Relaxed structures from a DFT study of interstitial C in AlSb (F-43m)

They can include metastable forms and reference structures, such as a clean host or a free molecule. Learned potentials proposed many of the starting structures, and made any amorphous part.

A periodic cell (Al27CSb27, atomic moments summing to 0.9 μB), relaxed in r2SCAN+rVV10:
55
Lattice="9.2372 0 -9.2372 0 9.2372 -9.2372 9.2372 9.2372 0" pbc="T T T"
Al 15.4 15.393 -18.445
C 10.795 10.77 -18.22
Sb 13.703 13.712 -17.103
Sb 17.082 17.083 -17.087
Sb 10.668 10.693 -16.146
Sb 16.897 13.895 -14.011
Sb 13.897 16.9 -14.023
Sb 10.782 7.614 -13.794
Sb 7.627 10.78 -13.787
Sb 13.938 10.796 -13.813
Sb 10.799 13.937 -13.803
Al 15.397 15.401 -12.408
Al 9.243 9.233 -12.324
Al 12.322 12.317 -12.324
Sb 10.723 4.623 -10.872
Sb 4.617 10.722 -10.884
Sb 16.92 10.834 -10.877
Sb 10.837 16.924 -10.892
Sb 7.68 7.683 -10.823
Sb 13.874 7.685 -10.785
Sb 10.78 10.78 -10.799
Sb 7.686 13.873 -10.785
Sb 13.879 13.878 -10.82
Al 9.243 6.159 -9.296
Al 6.152 9.244 -9.299
Al 12.326 9.233 -9.27
Al 9.235 12.325 -9.27
Al 15.396 12.312 -9.289
Al 12.31 15.398 -9.295
Sb 7.701 4.62 -7.755
Sb 4.611 7.705 -7.753
Sb 7.687 10.771 -7.752
Sb 10.772 7.692 -7.748
Sb 13.869 10.781 -7.739
Sb 10.786 13.868 -7.742
Al 6.235 0.015 -6.251
Al 12.315 6.099 -6.262
Al 6.101 12.323 -6.268
Al 9.246 15.46 -6.254
Al 6.154 6.157 -6.22
Al 9.239 9.241 -6.21
Al 12.32 12.318 -6.204
Al 9.06 3.262 -5.929
Al 3.245 9.067 -5.946
Sb 4.625 4.62 -4.665
Sb 7.697 7.694 -4.677
Sb 10.777 10.782 -4.672
Al 12.366 9.19 -3.227
Al 9.191 12.365 -3.213
Al 6.119 3.103 -3.063
Al 3.113 6.112 -3.064
Al 9.208 6.193 -3.077
Al 6.196 9.201 -3.079
Al 0.231 0.216 -0.253
Al 2.866 2.854 -0.247

A periodic cell (Al27CSb27, charge +2), relaxed in HSE06:
55
Lattice="9.2372 0 -9.2372 0 9.2372 -9.2372 9.2372 9.2372 0" pbc="T T T"
Al 15.394 15.404 -18.428
C 10.776 10.77 -17.946
Sb 13.707 13.733 -17.061
Sb 17.071 17.091 -17.004
Sb 10.739 10.734 -15.943
Sb 16.894 13.901 -13.956
Sb 13.89 16.914 -13.952
Sb 10.737 7.622 -13.771
Sb 13.916 10.87 -13.788
Sb 10.854 13.95 -13.753
Sb 7.625 10.754 -13.747
Al 15.403 15.415 -12.362
Al 9.254 9.254 -12.251
Al 12.318 12.331 -12.216
Sb 10.696 4.605 -10.826
Sb 7.69 7.691 -10.785
Sb 4.597 10.701 -10.827
Sb 16.917 10.858 -10.848
Sb 13.895 13.899 -10.767
Sb 10.852 16.939 -10.828
Sb 13.853 7.686 -10.741
Sb 10.785 10.783 -10.727
Sb 7.681 13.865 -10.73
Al 6.172 9.249 -9.256
Al 9.249 6.178 -9.246
Al 12.323 9.23 -9.21
Al 9.228 12.319 -9.215
Al 15.374 12.305 -9.234
Al 12.298 15.373 -9.238
Sb 7.688 4.63 -7.731
Sb 4.661 7.653 -7.736
Sb 10.768 7.698 -7.698
Sb 7.682 10.776 -7.705
Sb 13.86 10.782 -7.694
Sb 10.777 13.858 -7.697
Al 6.125 12.359 -6.258
Al 6.199 0.016 -6.205
Al 12.338 6.136 -6.235
Al 9.227 9.239 -6.177
Al 12.308 12.309 -6.167
Al 9.229 15.428 -6.227
Al 6.158 6.126 -6.144
Al 8.944 3.391 -5.791
Al 3.407 8.903 -5.822
Sb 10.764 10.775 -4.651
Sb 4.613 4.598 -4.62
Sb 7.695 7.691 -4.638
Al 12.346 9.206 -3.196
Al 9.196 12.357 -3.203
Al 6.108 3.108 -3.005
Al 3.125 6.096 -3.019
Al 9.178 6.197 -3.016
Al 6.182 9.162 -3.039
Al 2.857 2.835 -0.18
Al 0.211 0.203 -0.142

A periodic cell (Al27CSb27, charge +1, net moment 1 μB), relaxed in HSE06:
55
Lattice="9.2372 0 -9.2372 0 9.2372 -9.2372 9.2372 9.2372 0" pbc="T T T"
Al 15.422 15.426 -18.412
C 10.794 10.812 -18.036
Sb 13.723 13.743 -17.071
Sb 17.101 17.116 -16.986
Sb 10.706 10.676 -16.006
Sb 16.888 13.892 -13.953
Sb 13.879 16.902 -13.952
Sb 13.916 10.833 -13.781
Sb 10.835 13.922 -13.765
Sb 10.748 7.604 -13.73
Sb 7.621 10.747 -13.723
Al 18.426 12.362 -12.408
Al 15.395 15.407 -12.357
Al 9.245 9.232 -12.239
Al 6.121 12.348 -12.245
Al 12.322 12.318 -12.239
Sb 10.71 4.63 -10.826
Sb 7.672 7.681 -10.763
Sb 4.607 10.721 -10.834
Sb 16.908 10.836 -10.835
Sb 13.884 13.889 -10.766
Sb 10.834 16.929 -10.832
Sb 13.869 7.694 -10.736
Sb 10.783 10.78 -10.728
Sb 7.692 13.878 -10.732
Al 9.244 6.168 -9.236
Al 12.326 9.231 -9.209
Al 6.153 9.253 -9.246
Al 9.229 12.323 -9.215
Al 15.38 12.307 -9.232
Al 12.299 15.384 -9.239
Sb 7.695 4.617 -7.712
Sb 4.632 7.677 -7.716
Sb 10.769 7.697 -7.693
Sb 7.681 10.777 -7.701
Sb 13.859 10.784 -7.684
Sb 10.778 13.862 -7.69
Al 6.202 0.017 -6.186
Al 6.158 6.141 -6.156
Al 12.328 6.114 -6.229
Al 0.002 6.199 -6.199
Al 9.231 9.245 -6.168
Al 6.105 12.344 -6.241
Al 12.309 12.315 -6.153
Al 3.293 8.974 -5.86
Al 9.009 3.277 -5.848
Sb 4.622 4.609 -4.617
Sb 7.7 7.694 -4.636
Sb 10.763 10.783 -4.631
Al 12.347 9.201 -3.181
Al 3.129 6.105 -3.014
Al 9.206 6.186 -3.04
Al 6.185 9.188 -3.049
Al 0.239 0.239 -0.184
Al 2.865 2.866 -0.203

A periodic cell (Al27CSb27, net moment 2 μB), relaxed in HSE06:
55
Lattice="9.2372 0 -9.2372 0 9.2372 -9.2372 9.2372 9.2372 0" pbc="T T T"
Al 12.293 12.309 -18.443
Sb 10.773 10.724 -16.938
Sb 13.913 13.747 -16.948
Sb 16.932 16.881 -16.934
Al 9.269 12.309 -15.418
Al 12.542 15.137 -15.173
Sb 10.769 7.648 -13.861
Sb 13.857 10.718 -13.856
Sb 16.935 13.759 -13.91
C 13.859 15.667 -13.855
Sb 13.775 17.732 -13.937
Sb 7.769 10.82 -13.832
Sb 10.768 13.748 -13.802
Al 15.172 15.161 -12.537
Al 9.181 9.131 -12.316
Al 12.274 12.176 -12.272
Al 6.162 12.311 -12.311
Al 18.434 12.327 -12.293
Al 9.243 15.336 -12.321
Sb 7.549 7.544 -10.925
Sb 10.767 4.606 -10.763
Sb 13.865 7.652 -10.767
Sb 16.94 10.731 -10.773
Sb 7.722 13.812 -10.755
Sb 13.801 13.759 -10.775
Sb 10.78 16.881 -10.777
Sb 10.745 10.622 -10.74
Sb 4.643 10.819 -10.702
Al 6.159 9.131 -9.291
Al 15.422 12.326 -9.279
Al 9.241 6.183 -9.234
Al 12.327 9.136 -9.173
Al 9.241 12.22 -9.234
Al 6.154 15.335 -9.236
Al 12.323 15.335 -9.237
Al 9.237 18.412 -9.238
Sb 13.847 10.836 -7.779
Sb 7.713 4.606 -7.708
Sb 4.614 7.648 -7.704
Sb 7.738 10.623 -7.728
Sb 10.758 13.812 -7.714
Sb 10.933 7.546 -7.542
Al 6.332 0.227 -6.335
Al 6.168 6.123 -6.161
Al 3.078 9.185 -6.158
Al 6.204 12.176 -6.202
Al 12.319 12.31 -6.158
Al 9.234 15.337 -6.152
Al 9.306 9.136 -6.147
Sb 4.622 4.598 -4.616
Sb 7.711 7.651 -4.611
Sb 10.7 10.838 -4.629
Al 3.076 6.123 -3.071
Al 6.163 9.188 -3.077
Al 2.904 0.227 -2.904

A periodic cell (Al27CSb27, charge -1, net moment 1 μB), relaxed in HSE06:
55
Lattice="9.2372 0 -9.2372 0 9.2372 -9.2372 9.2372 9.2372 0" pbc="T T T"
Al 15.394 15.438 -18.387
C 11.244 10.37 -17.393
Sb 13.757 13.744 -16.998
Sb 17.103 17.058 -16.992
Sb 9.737 10.596 -15.802
Al 6.259 9.274 -15.408
Al 15.376 12.324 -15.416
Sb 10.912 7.754 -13.97
Sb 13.785 10.701 -14.019
Sb 16.983 13.843 -13.913
Sb 13.925 16.905 -13.942
Sb 10.768 13.96 -13.782
Sb 7.475 10.879 -13.616
Al 9.293 9.264 -12.46
Al 12.316 12.254 -12.415
Al 15.442 15.364 -12.368
Al 12.4 18.434 -12.386
Al 9.254 3.093 -12.308
Al 12.244 6.135 -12.277
Al 15.395 9.274 -12.32
Sb 7.786 7.689 -10.881
Sb 13.907 13.764 -10.871
Sb 13.868 7.686 -10.786
Sb 10.78 10.775 -10.817
Sb 10.885 16.9 -10.825
Sb 10.819 4.488 -10.653
Sb 4.563 10.731 -10.71
Sb 17.088 10.721 -10.712
Sb 7.69 13.909 -10.706
Al 9.267 6.161 -9.27
Al 6.247 9.197 -9.32
Al 12.34 9.247 -9.266
Al 15.451 12.264 -9.268
Al 12.402 15.313 -9.313
Al 0.55 9.417 -9.183
Al 9.264 12.318 -9.245
Al 2.864 11.89 -9.032
Sb 7.526 4.808 -7.772
Sb 4.669 7.679 -7.809
Sb 10.796 7.707 -7.717
Sb 7.704 10.78 -7.722
Sb 13.888 10.775 -7.702
Sb 10.812 13.871 -7.719
Al 2.996 9.374 -6.698
Al 3.1 3.082 -6.169
Al 12.327 6.13 -6.198
Al 0.049 6.205 -6.163
Al 9.261 9.258 -6.177
Al 6.07 6.251 -6.119
Al 8.757 3.573 -5.835
Sb 4.578 4.65 -4.587
Sb 7.705 7.737 -4.621
Sb 10.809 10.777 -4.617
Al 9.211 6.223 -3.019
Al 5.988 3.181 -2.876

A periodic cell (Al27CSb27, charge -2), relaxed in HSE06:
55
Lattice="9.2372 0 -9.2372 0 9.2372 -9.2372 9.2372 9.2372 0" pbc="T T T"
Al 15.345 15.359 -18.375
Sb 17.05 16.966 -17.08
Sb 13.712 13.714 -16.98
Sb 9.701 10.566 -15.904
Al 6.324 9.257 -15.46
Al 9.244 6.202 -15.423
Al 15.36 12.319 -15.402
Al 12.34 15.394 -15.418
Sb 10.892 7.748 -13.996
Sb 13.767 10.713 -13.99
Sb 16.973 13.837 -13.904
Sb 13.951 16.933 -13.948
Sb 7.511 10.876 -13.675
Sb 10.8 14.028 -13.729
Al 9.294 9.27 -12.482
Al 12.324 12.287 -12.387
Al 15.442 15.376 -12.361
Al 12.395 18.422 -12.381
Al 9.236 3.083 -12.294
Al 12.204 6.132 -12.29
Al 15.379 9.276 -12.303
Sb 7.792 7.7 -10.874
Sb 13.853 7.656 -10.787
Sb 10.781 10.774 -10.821
Sb 13.921 13.79 -10.833
Sb 10.862 16.931 -10.795
Sb 4.58 10.729 -10.734
Sb 17.071 10.714 -10.696
Sb 7.67 13.889 -10.729
Sb 10.811 4.482 -10.647
Al 9.258 6.158 -9.26
Al 6.229 9.188 -9.309
Al 12.35 9.247 -9.269
Al 9.257 12.319 -9.254
Al 12.393 15.345 -9.296
Al 6.244 3.047 -9.237
Al 0.535 9.453 -9.134
Al 2.881 11.877 -9.05
C 2.092 10.333 -8.245
Sb 4.645 7.707 -7.766
Sb 7.576 4.794 -7.711
Sb 10.794 7.715 -7.715
Sb 7.695 10.782 -7.721
Sb 13.905 10.773 -7.702
Sb 10.804 13.867 -7.719
Al 2.958 9.454 -6.685
Al 3.103 3.079 -6.174
Al 9.253 9.261 -6.169
Al 6.073 6.252 -6.121
Al 8.923 3.545 -5.835
Sb 4.572 4.654 -4.588
Sb 7.694 7.742 -4.606
Sb 10.806 10.78 -4.611
Al 9.207 6.249 -2.986
Al 6.008 3.147 -2.93

A periodic cell (Al27CSb27, charge -1, net moment 1 μB), relaxed in HSE06:
55
Lattice="9.2372 0 -9.2372 0 9.2372 -9.2372 9.2372 9.2372 0" pbc="T T T"
Al 15.406 15.437 -18.39
C 11.259 10.37 -17.402
Sb 13.765 13.745 -16.995
Sb 17.105 17.06 -16.974
Sb 9.783 10.621 -15.79
Al 6.25 9.28 -15.41
Sb 10.917 7.746 -13.966
Sb 13.785 10.708 -14.017
Sb 13.924 16.9 -13.951
Sb 16.982 13.845 -13.911
Sb 10.757 13.959 -13.79
Sb 7.484 10.873 -13.623
Al 9.302 9.263 -12.461
Al 12.309 12.261 -12.42
Al 15.439 15.365 -12.369
Al 12.402 18.431 -12.392
Al 12.254 6.126 -12.278
Al 15.403 9.275 -12.325
Sb 7.791 7.685 -10.887
Sb 13.901 13.767 -10.875
Sb 13.875 7.686 -10.788
Sb 10.783 10.779 -10.821
Sb 10.882 16.914 -10.822
Sb 10.821 4.485 -10.656
Sb 4.572 10.725 -10.72
Sb 17.086 10.73 -10.709
Sb 7.696 13.905 -10.717
Al 9.271 6.161 -9.273
Al 6.252 9.194 -9.325
Al 12.339 9.247 -9.272
Al 9.267 12.319 -9.251
Al 15.444 12.271 -9.272
Al 12.399 15.32 -9.318
Al 0.544 9.428 -9.168
Al 2.878 11.886 -9.043
Sb 7.521 4.815 -7.781
Sb 4.671 7.68 -7.816
Sb 10.795 7.71 -7.72
Sb 7.711 10.777 -7.732
Sb 13.884 10.777 -7.71
Sb 10.822 13.863 -7.726
Al 2.999 9.376 -6.697
Al 3.105 3.081 -6.169
Al 12.321 6.128 -6.203
Al 0.06 6.194 -6.163
Al 9.262 9.259 -6.179
Al 6.148 12.319 -6.182
Al 6.071 6.256 -6.122
Al 8.739 3.575 -5.841
Sb 4.589 4.646 -4.591
Sb 7.709 7.735 -4.626
Sb 10.814 10.774 -4.622
Al 0.021 3.089 -3.077
Al 9.215 6.23 -3.018
Al 5.997 3.175 -2.885

A periodic cell (Al27CSb27), relaxed in HSE06:
55
Lattice="9.2372 0 -9.2372 0 9.2372 -9.2372 9.2372 9.2372 0" pbc="T T T"
Al 9.49 9.469 -18.042
Sb 14.133 14.202 -17.015
Sb 17.015 17.045 -16.881
Sb 11.974 11.834 -16.554
C 10.38 10.383 -16.517
Al 11.694 9.146 -15.601
Al 9.288 11.765 -15.515
Al 15.382 12.384 -15.468
Al 18.39 15.329 -15.375
Sb 13.61 10.81 -14.111
Sb 10.578 13.788 -13.98
Sb 10.638 7.603 -13.752
Sb 7.631 10.662 -13.825
Sb 16.91 13.794 -13.79
Sb 13.768 16.836 -13.848
Al 12.188 12.356 -12.419
Al 15.335 15.34 -12.285
Al 9.117 9.154 -12.208
Sb 4.826 10.678 -10.981
Sb 13.835 7.801 -10.859
Sb 10.721 10.774 -10.816
Sb 13.774 13.781 -10.801
Sb 7.72 13.913 -10.806
Sb 10.852 4.553 -10.721
Sb 7.646 7.561 -10.665
Sb 16.99 10.722 -10.686
Sb 10.74 17.066 -10.649
Al 3.751 12.581 -9.597
Al 12.27 9.26 -9.259
Al 9.205 12.317 -9.258
Al 15.378 12.3 -9.258
Al 12.272 15.369 -9.279
Al 9.241 6.029 -9.154
Al 6.112 9.179 -9.186
Sb 4.434 7.736 -7.68
Sb 10.763 7.679 -7.719
Sb 7.665 10.774 -7.716
Sb 13.833 10.756 -7.706
Sb 10.733 13.85 -7.7
Sb 7.74 4.441 -7.623
Al 6.126 6.143 -6.208
Al 12.249 6.067 -6.197
Al 9.219 9.226 -6.185
Al 12.282 12.292 -6.182
Al 15.296 9.165 -6.131
Sb 4.591 4.614 -4.66
Sb 7.669 7.693 -4.662
Sb 10.757 10.757 -4.628
Al 6.242 3.141 -3.178
Al 6.161 9.297 -3.181
Al 3.097 6.139 -3.072
Al 9.261 6.227 -3.063
Al 12.278 9.205 -3.086
Al 0.018 3.022 -3.019
Al 6.357 6.442 -0.138

A periodic cell (Al27CSb27, charge +2), relaxed in DD-RSH-CAM:
55
Lattice="9.2372 0 -9.2372 0 9.2372 -9.2372 9.2372 9.2372 0" pbc="T T T"
Al 15.39 15.399 -18.425
C 10.778 10.772 -17.964
Sb 13.692 13.728 -17.06
Sb 17.069 17.085 -17.003
Sb 10.753 10.741 -15.93
Sb 16.883 13.902 -13.962
Sb 13.899 16.911 -13.958
Sb 10.736 7.615 -13.76
Sb 13.917 10.865 -13.784
Sb 7.634 10.755 -13.748
Sb 10.858 13.961 -13.729
Al 15.404 15.419 -12.358
Al 9.255 9.252 -12.249
Al 12.329 12.333 -12.211
Sb 10.69 4.609 -10.83
Sb 7.689 7.692 -10.781
Sb 4.596 10.695 -10.831
Sb 16.914 10.852 -10.85
Sb 13.905 13.899 -10.759
Sb 10.858 16.939 -10.828
Sb 13.854 7.688 -10.741
Sb 10.787 10.785 -10.731
Sb 7.68 13.859 -10.731
Al 6.17 9.249 -9.254
Al 9.251 6.181 -9.243
Al 12.322 9.233 -9.213
Al 9.23 12.317 -9.216
Al 15.379 12.299 -9.23
Al 12.298 15.37 -9.238
Sb 7.696 4.625 -7.736
Sb 4.654 7.655 -7.74
Sb 10.768 7.705 -7.696
Sb 7.686 10.771 -7.706
Sb 13.854 10.785 -7.691
Sb 10.779 13.854 -7.696
Al 6.118 12.352 -6.262
Al 6.202 0.025 -6.206
Al 6.157 6.124 -6.161
Al 12.328 6.138 -6.227
Al 9.228 9.242 -6.17
Al 12.304 12.309 -6.159
Al 9.233 15.428 -6.223
Al 8.972 3.388 -5.8
Al 3.384 8.916 -5.838
Sb 4.616 4.599 -4.626
Sb 7.692 7.686 -4.649
Sb 10.761 10.778 -4.642
Al 12.347 9.204 -3.202
Al 9.185 12.362 -3.203
Al 6.106 3.106 -3.009
Al 3.13 6.092 -3.019
Al 9.17 6.206 -3.009
Al 6.185 9.158 -3.046
Al 2.85 2.833 -0.184
Al 0.215 0.21 -0.137

A periodic cell (Al27CSb27, charge +1, net moment 1 μB), relaxed in DD-RSH-CAM:
55
Lattice="9.2372 0 -9.2372 0 9.2372 -9.2372 9.2372 9.2372 0" pbc="T T T"
Al 15.422 15.426 -18.41
C 10.794 10.813 -18.038
Sb 13.721 13.742 -17.075
Sb 17.103 17.118 -16.987
Sb 10.707 10.676 -16.006
Sb 16.887 13.892 -13.955
Sb 13.879 16.901 -13.954
Sb 13.918 10.834 -13.78
Sb 10.836 13.924 -13.764
Sb 10.747 7.601 -13.728
Sb 7.621 10.747 -13.722
Al 18.424 12.363 -12.408
Al 15.396 15.408 -12.358
Al 9.245 9.232 -12.24
Al 6.12 12.348 -12.244
Al 12.322 12.318 -12.24
Sb 10.708 4.631 -10.824
Sb 7.672 7.681 -10.764
Sb 4.606 10.719 -10.833
Sb 16.906 10.836 -10.834
Sb 13.885 13.889 -10.766
Sb 10.834 16.929 -10.831
Sb 13.87 7.693 -10.735
Sb 10.783 10.78 -10.728
Sb 7.691 13.879 -10.731
Al 9.243 6.169 -9.235
Al 12.326 9.23 -9.209
Al 6.153 9.253 -9.245
Al 9.228 12.323 -9.215
Al 15.379 12.307 -9.231
Al 12.299 15.384 -9.239
Sb 7.696 4.616 -7.714
Sb 4.631 7.678 -7.717
Sb 10.77 7.698 -7.692
Sb 7.681 10.778 -7.7
Sb 13.859 10.783 -7.683
Sb 10.777 13.861 -7.689
Al 6.203 0.017 -6.187
Al 6.159 6.141 -6.159
Al 12.328 6.112 -6.231
Al 0.002 6.2 -6.2
Al 9.231 9.246 -6.168
Al 6.103 12.345 -6.243
Al 12.309 12.314 -6.153
Al 3.292 8.976 -5.86
Al 9.011 3.276 -5.849
Sb 4.623 4.609 -4.618
Sb 7.699 7.694 -4.637
Sb 10.763 10.783 -4.63
Al 12.347 9.2 -3.182
Al 3.13 6.103 -3.013
Al 9.206 6.187 -3.039
Al 6.186 9.187 -3.049
Al 0.24 0.24 -0.183
Al 2.864 2.866 -0.203

A periodic cell (Al27CSb27, net moment 2 μB), relaxed in DD-RSH-CAM:
55
Lattice="9.2372 0 -9.2372 0 9.2372 -9.2372 9.2372 9.2372 0" pbc="T T T"
Al 12.292 12.31 -18.442
Sb 10.773 10.724 -16.939
Sb 13.913 13.748 -16.947
Sb 16.932 16.88 -16.933
Al 9.269 12.31 -15.419
Al 12.542 15.138 -15.173
Sb 10.769 7.649 -13.86
Sb 13.857 10.719 -13.856
Sb 16.934 13.761 -13.911
C 13.858 15.664 -13.856
Sb 13.774 17.73 -13.937
Sb 7.77 10.82 -13.831
Sb 10.768 13.75 -13.801
Al 15.172 15.163 -12.538
Al 9.18 9.13 -12.316
Al 12.273 12.175 -12.271
Al 6.161 12.311 -12.311
Al 18.433 12.328 -12.292
Al 9.242 15.336 -12.321
Sb 7.547 7.542 -10.927
Sb 10.766 4.607 -10.762
Sb 13.865 7.653 -10.767
Sb 16.941 10.73 -10.773
Sb 7.723 13.812 -10.754
Sb 13.8 13.76 -10.776
Sb 10.781 16.88 -10.778
Sb 10.745 10.621 -10.739
Sb 4.644 10.82 -10.701
Al 6.16 9.13 -9.292
Al 15.423 12.327 -9.28
Al 9.242 6.187 -9.234
Al 12.327 9.135 -9.172
Al 9.241 12.219 -9.235
Al 6.154 15.336 -9.237
Al 12.323 15.336 -9.236
Al 9.237 18.409 -9.238
Sb 13.846 10.837 -7.781
Sb 7.714 4.607 -7.709
Sb 4.614 7.648 -7.704
Sb 7.738 10.621 -7.728
Sb 10.758 13.812 -7.714
Sb 10.936 7.545 -7.539
Al 6.331 0.226 -6.334
Al 6.168 6.122 -6.162
Al 3.078 9.185 -6.158
Al 6.204 12.175 -6.202
Al 12.32 12.31 -6.158
Al 9.235 15.337 -6.152
Al 9.307 9.135 -6.148
Sb 4.622 4.598 -4.616
Sb 7.711 7.652 -4.612
Sb 10.699 10.838 -4.63
Al 3.076 6.123 -3.071
Al 6.163 9.189 -3.077
Al 2.905 0.226 -2.904

A periodic cell (Al27CSb27, charge -1, net moment 1 μB), relaxed in DD-RSH-CAM:
55
Lattice="9.2372 0 -9.2372 0 9.2372 -9.2372 9.2372 9.2372 0" pbc="T T T"
Al 15.394 15.44 -18.384
Al 12.097 11.891 -18.265
C 11.244 10.369 -17.392
Sb 13.756 13.743 -17.001
Sb 17.107 17.062 -16.994
Sb 9.735 10.597 -15.803
Al 6.261 9.274 -15.409
Al 15.374 12.325 -15.415
Sb 10.916 7.758 -13.973
Sb 13.784 10.698 -14.021
Sb 16.983 13.844 -13.914
Sb 13.926 16.905 -13.944
Sb 10.77 13.959 -13.782
Sb 7.473 10.879 -13.614
Al 9.294 9.265 -12.464
Al 12.316 12.251 -12.415
Al 15.442 15.364 -12.368
Al 12.401 18.433 -12.387
Al 9.253 3.094 -12.308
Al 12.241 6.135 -12.277
Al 15.395 9.275 -12.32
Sb 7.788 7.689 -10.883
Sb 13.908 13.762 -10.872
Sb 13.869 7.685 -10.787
Sb 10.78 10.774 -10.817
Sb 10.886 16.9 -10.825
Sb 10.821 4.486 -10.651
Sb 4.559 10.731 -10.705
Sb 17.09 10.719 -10.711
Sb 7.69 13.91 -10.704
Al 9.269 6.161 -9.27
Al 6.249 9.197 -9.321
Al 12.341 9.246 -9.267
Al 15.452 12.261 -9.268
Al 12.402 15.31 -9.313
Al 0.551 9.418 -9.183
Al 9.264 12.317 -9.245
Sb 7.524 4.81 -7.776
Sb 4.669 7.679 -7.81
Sb 10.796 7.708 -7.717
Sb 7.702 10.781 -7.721
Sb 13.888 10.774 -7.701
Sb 10.811 13.872 -7.717
Al 2.995 9.374 -6.699
Al 3.099 3.082 -6.169
Al 12.328 6.128 -6.2
Al 0.049 6.208 -6.162
Al 9.261 9.259 -6.177
Al 6.07 6.251 -6.117
Al 8.754 3.576 -5.833
Sb 4.577 4.65 -4.586
Sb 7.705 7.738 -4.621
Sb 10.808 10.778 -4.616
Al 9.211 6.223 -3.019
Al 5.985 3.182 -2.872

A periodic cell (Al27CSb27, charge -2), relaxed in DD-RSH-CAM:
55
Lattice="9.2372 0 -9.2372 0 9.2372 -9.2372 9.2372 9.2372 0" pbc="T T T"
Al 15.344 15.359 -18.373
Sb 17.053 16.97 -17.084
Sb 13.709 13.712 -16.982
Sb 9.701 10.567 -15.903
Al 6.328 9.258 -15.461
Al 9.244 6.205 -15.423
Al 15.359 12.32 -15.401
Al 12.341 15.393 -15.419
Sb 10.895 7.752 -14
Sb 13.765 10.71 -13.991
Sb 13.953 16.934 -13.951
Sb 16.974 13.838 -13.905
Sb 7.51 10.877 -13.674
Sb 10.802 14.03 -13.727
Al 9.295 9.271 -12.485
Al 12.324 12.285 -12.387
Al 15.442 15.376 -12.361
Al 12.396 18.421 -12.383
Al 9.235 3.084 -12.293
Al 12.2 6.133 -12.29
Al 15.379 9.276 -12.303
Sb 7.795 7.701 -10.876
Sb 13.854 7.654 -10.788
Sb 10.78 10.773 -10.821
Sb 13.922 13.788 -10.834
Sb 10.864 16.93 -10.795
Sb 4.576 10.728 -10.729
Sb 17.073 10.71 -10.694
Sb 7.67 13.89 -10.728
Sb 10.813 4.481 -10.645
Al 9.26 6.158 -9.261
Al 6.232 9.187 -9.31
Al 12.351 9.247 -9.27
Al 9.257 12.319 -9.254
Al 12.394 15.342 -9.296
Al 6.244 3.044 -9.238
Al 0.536 9.451 -9.135
Al 2.876 11.876 -9.046
C 2.092 10.329 -8.244
Sb 4.645 7.707 -7.767
Sb 7.574 4.795 -7.713
Sb 10.795 7.716 -7.715
Sb 7.694 10.783 -7.72
Sb 13.905 10.772 -7.701
Sb 10.803 13.869 -7.717
Al 2.959 9.452 -6.685
Al 3.102 3.079 -6.174
Al 9.253 9.261 -6.169
Al 6.072 6.252 -6.12
Al 8.92 3.55 -5.832
Sb 4.57 4.655 -4.587
Sb 7.694 7.743 -4.606
Sb 10.806 10.781 -4.61
Al 9.206 6.249 -2.985
Al 6.004 3.147 -2.926

A periodic cell (Al27CSb27, charge -1, net moment 1 μB), relaxed in DD-RSH-CAM:
55
Lattice="9.2372 0 -9.2372 0 9.2372 -9.2372 9.2372 9.2372 0" pbc="T T T"
Al 15.406 15.438 -18.388
C 11.259 10.368 -17.402
Sb 13.763 13.744 -16.999
Sb 17.108 17.063 -16.977
Sb 9.782 10.621 -15.791
Al 6.253 9.28 -15.411
Sb 10.922 7.75 -13.969
Sb 13.784 10.704 -14.019
Sb 13.925 16.9 -13.953
Sb 16.982 13.845 -13.912
Sb 10.759 13.958 -13.79
Sb 7.482 10.872 -13.621
Al 9.303 9.263 -12.465
Al 12.31 12.258 -12.421
Al 15.439 15.365 -12.369
Al 12.403 18.431 -12.393
Al 12.252 6.126 -12.278
Al 15.402 9.275 -12.324
Sb 7.794 7.686 -10.89
Sb 13.902 13.766 -10.877
Sb 13.875 7.685 -10.789
Sb 10.782 10.777 -10.821
Sb 10.882 16.913 -10.822
Sb 10.824 4.483 -10.654
Sb 4.569 10.724 -10.716
Sb 17.088 10.727 -10.708
Sb 7.695 13.906 -10.715
Al 9.273 6.16 -9.273
Al 6.255 9.193 -9.326
Al 12.34 9.246 -9.273
Al 9.268 12.318 -9.251
Al 15.444 12.268 -9.273
Al 12.4 15.317 -9.318
Al 0.544 9.428 -9.167
Al 2.875 11.887 -9.039
Sb 7.519 4.817 -7.784
Sb 4.672 7.68 -7.817
Sb 10.795 7.711 -7.721
Sb 7.71 10.778 -7.731
Sb 13.884 10.776 -7.709
Sb 10.821 13.865 -7.724
Al 2.999 9.376 -6.698
Al 3.104 3.08 -6.169
Al 12.321 6.127 -6.205
Al 0.06 6.196 -6.162
Al 9.263 9.26 -6.179
Al 6.147 12.319 -6.181
Al 6.071 6.256 -6.121
Al 8.735 3.578 -5.84
Sb 4.588 4.646 -4.591
Sb 7.71 7.737 -4.625
Sb 10.813 10.775 -4.621
Al 0.02 3.09 -3.076
Al 9.214 6.229 -3.018
Al 5.994 3.176 -2.881
